Relaxed structures: ErS

A uniaxial stress strained ErS along [001]. Positive strain is tensile. The atoms and the rest of the lattice relaxed, so that the only stress is the imposed one.

ErS (Fm-3m), spin-polarized, not the ground state, relaxed in PBE (VASP):
{"group": "Fm-3m", "cell": {"a": 5.57}, "sites": [["Er", "4a", 0, 0, 0], ["S", "4b", 0, 0, 0.5]]}

ErS (Fm-3m), -1.2% uniaxial strain along [001], spin-polarized, not the ground state, relaxed in PBE (VASP):
{"group": "I4/mmm", "cell": {"a": 3.941, "c": 5.503}, "sites": [["Er", "2a", 0, 0, 0], ["S", "2b", 0, 0, 0.5]]}

ErS (Fm-3m), +1.2% uniaxial strain along [001], spin-polarized, not the ground state, relaxed in PBE (VASP):
{"group": "I4/mmm", "cell": {"a": 3.936, "c": 5.637}, "sites": [["Er", "2a", 0, 0, 0], ["S", "2b", 0, 0, 0.5]]}

ErS (Fm-3m), +2.4% uniaxial strain along [001], spin-polarized, not the ground state, relaxed in PBE (VASP):
{"group": "I4/mmm", "cell": {"a": 3.933, "c": 5.704}, "sites": [["Er", "2a", 0, 0, 0], ["S", "2b", 0, 0, 0.5]]}

ErS (Fm-3m), +2.4% uniaxial strain along [001], spin-polarized, not the ground state, relaxed in r2SCAN (VASP) (doubtful: the cells may be in different spin or electronic states, so their differences needn't come from the stated change):
{"group": "I4/mmm", "cell": {"a": 3.91, "c": 5.656}, "sites": [["Er", "2a", 0, 0, 0], ["S", "2b", 0, 0, 0.5]]}

ErS (Fm-3m), +2.4% uniaxial strain along [001], other dimensions held, spin-polarized, not the ground state, relaxed in PBE (VASP):
{"group": "I4/mmm", "cell": {"a": 3.939, "c": 5.704}, "sites": [["Er", "2a", 0, 0, 0], ["S", "2b", 0, 0, 0.5]]}
